Relaxed structures: CaMgAu4In2

In CaMgAu4In2, a fraction x of the Au atoms was replaced by Ag. Every composition used one cell of 16 atoms with 8 of these sites, and the atoms and the lattice relaxed.

CaMgAu4In2 (C2/m), relaxed in PBEsol (VASP):
{"group": "C2/m", "cell": {"a": 8.205, "b": 4.742, "c": 8.492, "beta": 108.01}, "sites": [["Au", "4i", 0.1151, 0.5, 0.84], ["Au", "4i", 0.1312, 0, 0.3958], ["Ca", "2a", 0, 0, 0], ["In", "4i", 0.2468, 0.5, 0.2472], ["Mg", "2d", 0, 0.5, 0.5]]}

CaMgAu4In2 (C2/m), relaxed in r2SCAN (VASP):
{"group": "C2/m", "cell": {"a": 8.197, "b": 4.753, "c": 8.762, "beta": 107.38}, "sites": [["Au", "4i", 0.1118, 0.5, 0.8295], ["Au", "4i", 0.1335, 0, 0.4018], ["Ca", "2a", 0, 0, 0], ["In", "4i", 0.2482, 0.5, 0.2513], ["Mg", "2d", 0, 0.5, 0.5]]}

Ca2Mg2Ag3Au5In4 (Cm), relaxed in r2SCAN (VASP):
{"group": "Cm", "cell": {"a": 17.029, "b": 4.762, "c": 8.257, "beta": 101.61}, "sites": [["Ag", "2a", 0.1012, 0.5, 0.2016], ["Ag", "2a", 0.2986, 0, 0.4508], ["Ag", "2a", 0.3038, 0.5, 0.9076], ["Au", "2a", 0.0671, 0, 0.7001], ["Au", "2a", 0.2011, 0, 0.0947], ["Au", "2a", 0.2048, 0.5, 0.5467], ["Au", "2a", 0.3938, 0, 0.7987], ["Au", "2a", 0.429, 0.5, 0.2986], ["Ca", "2a", 0.0003, 0.5, 0.5036], ["Ca", "2a", 0.4996, 0.5, 0.9974], ["In", "2a", 0.1196, 0, 0.3868], ["In", "2a", 0.1304, 0.5, 0.8762], ["In", "2a", 0.3725, 0, 0.1248], ["In", "2a", 0.3818, 0.5, 0.6151], ["Mg", "2a", 0.2297, 0, 0.7517], ["Mg", "2a", 0.2665, 0.5, 0.2454]]}

Ca2Mg2Ag5Au3In4 (Cm), relaxed in r2SCAN (VASP):
{"group": "Cm", "cell": {"a": 16.683, "b": 4.759, "c": 8.323, "beta": 100.15}, "sites": [["Ag", "2a", 0.0904, 0, 0.6974], ["Ag", "2a", 0.1938, 0.5, 0.5812], ["Ag", "2a", 0.194, 0, 0.05], ["Ag", "2a", 0.407, 0.5, 0.3057], ["Ag", "2a", 0.4351, 0, 0.8022], ["Au", "2a", 0.0794, 0.5, 0.195], ["Au", "2a", 0.2987, 0.5, 0.9447], ["Au", "2a", 0.3027, 0, 0.4229], ["Ca", "2a", 0.4983, 0.5, 0.01], ["Ca", "2a", 0.4988, 0, 0.4881], ["In", "2a", 0.1208, 0.5, 0.8776], ["In", "2a", 0.1276, 0, 0.3775], ["In", "2a", 0.3736, 0.5, 0.6295], ["In", "2a", 0.3739, 0, 0.1155], ["Mg", "2a", 0.2423, 0.5, 0.2535], ["Mg", "2a", 0.2636, 0, 0.7495]]}

CaMgAg3AuIn2 (Cm), relaxed in PBEsol (VASP):
{"group": "Cm", "cell": {"a": 8.317, "b": 4.738, "c": 8.441, "beta": 109.76}, "sites": [["Ag", "2a", 0.1184, 0.5, 0.8571], ["Ag", "2a", 0.128, 0, 0.381], ["Ag", "2a", 0.3872, 0, 0.1582], ["Au", "2a", 0.3676, 0.5, 0.6069], ["Ca", "2a", 0.498, 0.5, 0.994], ["In", "2a", 0.2492, 0, 0.7494], ["In", "2a", 0.2492, 0.5, 0.2453], ["Mg", "2a", 0.0023, 0.5, 0.508]]}

CaMgAg4In2 (C2/m), relaxed in PBEsol (VASP):
{"group": "C2/m", "cell": {"a": 8.349, "b": 4.734, "c": 8.475, "beta": 110.08}, "sites": [["Ag", "4i", 0.1136, 0.5, 0.8454], ["Ag", "4i", 0.1313, 0, 0.3892], ["Ca", "2a", 0, 0, 0], ["In", "4i", 0.2499, 0.5, 0.2463], ["Mg", "2d", 0, 0.5, 0.5]]}

CaMgAg4In2 (C2/m), relaxed in r2SCAN (VASP):
{"group": "C2/m", "cell": {"a": 8.389, "b": 4.769, "c": 8.627, "beta": 109.39}, "sites": [["Ag", "4i", 0.1118, 0.5, 0.8373], ["Ag", "4i", 0.1315, 0, 0.3907], ["Ca", "2a", 0, 0, 0], ["In", "4i", 0.2497, 0.5, 0.2488], ["Mg", "2d", 0, 0.5, 0.5]]}
